Tetragonal CaLaPd from first principles

This crystal was derived from CaLaNi (I4mm) by replacing Ni by Pd.

Method
r2SCAN: meta-GGA DFT (our DFT code), gave the structure
PBEsol: plane-wave DFT (our DFT code), relaxed for itself

Computing times, on virtual CPUs of a shared Intel Xeon server
Method | k-points | One run
r2SCAN (our DFT code) | 10×10×10 | 1.8 min on 1 CPU
PBEsol (our DFT code) | 10×10×10 | 63 s on 1 CPU
rSCAN (VASP) | 10×10×10 | not given
rMS-RPBEl (VASP) | 10×10×10 | not given
HSE06 (our DFT code) | 8×8×8 | 94 s on 4 CPUs
HISS+SOC (our DFT code) | 8×8×8 | 4.8 min on 12 CPUs
One run is the wall time to compute the 3-atom cell from scratch, at fixed geometry with those k-points, plus any analysis of its bands, orbitals and charges, which differs between methods.

The plasma energy is the unscreened one, from the bands' slopes on the Fermi surface, which was sampled on a fine grid of its own, and not on the k-mesh. It is not the plasmon's energy, which is shifted by transitions between bands. Among metals that have been measured, Drude fits to optical data mostly come within 10% of such values for simple and noble metals. They are up to about 40% lower for transition metals and their compounds, and lower still for strongly correlated ones. The mean over directions is a root mean square. The resistivity is only the part that phonons cause in a perfect, ordered crystal, by the Boltzmann equation with harmonic phonons and no thermal expansion. In tests, half of 74 compounds measured 1.1 to 2 times r2SCAN's value, or 1.2 to 2.1 times PBEsol's, in part from their defects. A quarter measured more, carbides often several times as much, and a few about a third less than was computed. With a mean free path under about 3 nm a real metal's resistivity begins to saturate. That is left out, and may be why PBEsol puts titanium's and vanadium's about 25% high. Vanadium's is 60% high in r2SCAN, which makes its coupling too strong. The mean over directions is the inverse of the mean conductivity, and is near a polycrystal's value.

Structure
The crystal is tetragonal (I4mm). Its primitive cell in POSCAR format:
CaLaPd
1.0
-3.6448 0 0
0 3.6448 0
1.8224 -1.8224 -6.7347
Ca Pd La
1 1 1
Direct
0.0004 0.0004 0.0008
0.3657 0.3657 0.7313
0.7451 0.7451 0.4901

Properties
Property | r2SCAN | PBEsol
Formation energy (eV/atom) | −0.487 | −0.434
Volume per atom (Å³) | 29.82 | 28.27
Resistivity from phonons at 300 K (mean over directions), in μΩ cm | 48.7 | 72.3
Drude plasma energy (mean over directions), in eV | 3.61 | 3.47

It has no band gap in r2SCAN. It has none in HSE06 or HISS+SOC either.

Stability
At 0 K, r2SCAN finds no imaginary vibration in a supercell of 192 atoms.